Relaxed structures: Sn3Si3C4Ge2

Biaxial strain was applied to Sn3Si3C4Ge2 in the (001) plane. Positive strain is tensile. Indices refer to the conventional cell of the ordered crystal (Cm). The atoms and the rest of the lattice relaxed, so that the only stress is the imposed one.

Sn3Si3C4Ge2 (Cm), +1% biaxial strain in the (001) plane, relaxed in PBEsol (VASP):
{"group": "Cm", "cell": {"a": 13.683, "b": 3.514, "c": 8.481, "beta": 106.76}, "sites": [["C", "2a", 0.0873, 0, 0.2844], ["C", "2a", 0.1989, 0.5, 0.0149], ["C", "2a", 0.2438, 0.5, 0.5657], ["C", "2a", 0.3236, 0, 0.3096], ["Ge", "2a", 0.009, 0, 0.6603], ["Ge", "2a", 0.3851, 0, 0.9317], ["Si", "2a", 0.223, 0, 0.4366], ["Si", "2a", 0.2646, 0, 0.0816], ["Si", "2a", 0.3646, 0.5, 0.7462], ["Sn", "2a", 0.0718, 0.5, 0.1245], ["Sn", "2a", 0.1462, 0.5, 0.7417], ["Sn", "2a", 0.432, 0.5, 0.3529]]}

Sn3Si3C4Ge2 (Cm), +2% biaxial strain in the (001) plane, relaxed in PBEsol (VASP):
{"group": "Cm", "cell": {"a": 13.818, "b": 3.548, "c": 8.425, "beta": 106.89}, "sites": [["C", "2a", 0.0884, 0, 0.2843], ["C", "2a", 0.1991, 0.5, 0.014], ["C", "2a", 0.244, 0.5, 0.5668], ["C", "2a", 0.3234, 0, 0.3103], ["Ge", "2a", 0.0087, 0, 0.6611], ["Ge", "2a", 0.3857, 0, 0.9331], ["Si", "2a", 0.2233, 0, 0.4372], ["Si", "2a", 0.2643, 0, 0.0808], ["Si", "2a", 0.3647, 0.5, 0.7475], ["Sn", "2a", 0.0726, 0.5, 0.1247], ["Sn", "2a", 0.1446, 0.5, 0.7392], ["Sn", "2a", 0.4311, 0.5, 0.3512]]}

Sn3Si3C4Ge2 (Cm), +3% biaxial strain in the (001) plane, relaxed in PBEsol (VASP):
{"group": "Cm", "cell": {"a": 13.954, "b": 3.583, "c": 8.373, "beta": 107.03}, "sites": [["C", "2a", 0.0893, 0, 0.284], ["C", "2a", 0.1994, 0.5, 0.0135], ["C", "2a", 0.2441, 0.5, 0.5674], ["C", "2a", 0.3234, 0, 0.311], ["Ge", "2a", 0.0087, 0, 0.6626], ["Ge", "2a", 0.3861, 0, 0.934], ["Si", "2a", 0.2234, 0, 0.4373], ["Si", "2a", 0.2641, 0, 0.08], ["Si", "2a", 0.3647, 0.5, 0.7482], ["Sn", "2a", 0.0733, 0.5, 0.1247], ["Sn", "2a", 0.1434, 0.5, 0.737], ["Sn", "2a", 0.4301, 0.5, 0.3503]]}

Sn3Si3C4Ge2 (Cm), +3% biaxial strain in the (001) plane, other dimensions held, relaxed in PBEsol (VASP):
{"group": "Cm", "cell": {"a": 13.954, "b": 3.583, "c": 8.564, "beta": 107.13}, "sites": [["C", "2a", 0.0892, 0, 0.2836], ["C", "2a", 0.199, 0.5, 0.014], ["C", "2a", 0.2444, 0.5, 0.5676], ["C", "2a", 0.3228, 0, 0.3089], ["Ge", "2a", 0.0083, 0, 0.6607], ["Ge", "2a", 0.3855, 0, 0.9323], ["Si", "2a", 0.2234, 0, 0.4366], ["Si", "2a", 0.2646, 0, 0.0808], ["Si", "2a", 0.3647, 0.5, 0.7479], ["Sn", "2a", 0.0732, 0.5, 0.1256], ["Sn", "2a", 0.1444, 0.5, 0.7399], ["Sn", "2a", 0.4306, 0.5, 0.3523]]}
